Computed properties of Y3Pt2Ni (P4/mmm)

The starting structure is a calculated one from the Alexandria database (agm002296006).

How was it computed?
Structure relaxed by r2SCAN in our DFT code. Relaxed separately: PBEsol (our DFT code), the machine-learned potential SevenNet-0 and the hybrid HSE06 (our DFT code).

Computing times, on virtual CPUs of a shared AMD EPYC server
Method | k-points | One run
r2SCAN (our DFT code) | 10×10×4 | 43 s on 1 CPU
r2SCAN (VASP) | 10×10×4 | not given
PBEsol (our DFT code) | 10×10×4 | 22 s on 1 CPU
r2SCAN+rVV10 (our DFT code) | 10×10×4 | 23 s on 1 CPU
HSE06 (our DFT code) | 10×10×4 | 28 s on 6 CPUs
HISS (our DFT code) | 10×10×4 | 34 s on 6 CPUs
SevenNet-0 | n/a | under 1 s on 1 CPU
One run is the wall time to compute the 6-atom cell from scratch, at fixed geometry with those k-points, plus any analysis of its bands, orbitals and charges, which differs between methods.

The properties listed below are for a state with no moment on Ni. HSE06 tends to make a metal's bands too wide and its moments too large, so a GGA is often nearer to measurement. The density of states is a broadened average over interpolated bands, and can be 20% or more from the value at the Fermi level itself.

Where are the atoms?
The crystal is tetragonal (P4/mmm). Its primitive cell in JSON:
{"lattice_angstrom": [[3.4487, 0.0, 0.0], [0.0, 3.4487, 0.0], [0.0, 0.0, 10.3476]], "species": ["Ni", "Y", "Y", "Y", "Pt", "Pt"], "fractional": [[0.5, 0.5, 0.5], [0.0, 0.0, 0.0], [0.0, 0.0, 0.3389], [0.0, 0.0, 0.6611], [0.5, 0.5, 0.1698], [0.5, 0.5, 0.8302]]}

What is known of its stability?
At 0 K, PBEsol finds no imaginary vibration at the zone centre, though SevenNet-0 finds it unstable, with imaginary vibration in a supercell of 24 atoms (down to 43i cm⁻¹).

What does the calculation predict?
Formation energy (eV/atom): r2SCAN gives −0.970, PBEsol gives −0.889, SevenNet-0 gives −0.926, HSE06 gives −1.008
Bulk modulus (GPa): PBEsol gives 112, SevenNet-0 gives 100, HSE06 gives 105
Density of states within 0.4 eV of E_F (states/eV per atom): r2SCAN gives 0.55, PBEsol gives 0.59, HSE06 gives 0.47
Shear modulus (GPa): PBEsol gives 41, SevenNet-0 gives 24, HSE06 gives 43